Computed properties of AgSb2AlSe5 (P3m1)

AgSb2AlSe5 was modelled from AgSb2AlTe5 (P3m1; itself made from Ge2Sb2Te5 by substitution) by replacing Te by Se.

r2SCAN+rVV10: meta-GGA DFT (VASP), gave the structure

Computing times, on virtual CPUs of a shared Intel Xeon server
Method | k-points | One run
r2SCAN+rVV10 (VASP) | 10×10×2 | 4.5 min on 2 CPUs
TPSS (VASP) | 10×10×2 | 4.9 min on 1 CPU
HSEsol (VASP) | 6×6×1 | 2.4 min on 12 CPUs
One run is the wall time to compute the 9-atom cell from scratch, at fixed geometry with those k-points, plus any analysis of its bands, orbitals and charges, which differs between methods.

The density of states is a broadened average over interpolated bands, and can be 20% or more from the value at the Fermi level itself.

The crystal is trigonal (P3m1). Its primitive cell in JSON:
{"lattice_angstrom": [[1.962, -3.3984, 0.0], [-3.9241, 0.0, 0.0], [0.0, 0.0, -15.932]], "species": ["Al", "Ag", "Sb", "Sb", "Se", "Se", "Se", "Se", "Se"], "fractional": [[0.6667, 0.3333, 0.904], [0.3333, 0.6667, 0.1046], [0.0, 0.0, 0.3138], [0.0, 0.0, 0.6807], [0.0, 0.0, 0.9857], [0.6667, 0.3333, 0.1995], [0.3333, 0.6667, 0.813], [0.3333, 0.6667, 0.4157], [0.6667, 0.3333, 0.583]]}

Property | r2SCAN+rVV10
Formation energy (eV/atom) | −0.379
Volume per atom (Å³) | 23.61
Density of states at E_F (states/eV per atom) | 0.16

It has no band gap in r2SCAN+rVV10.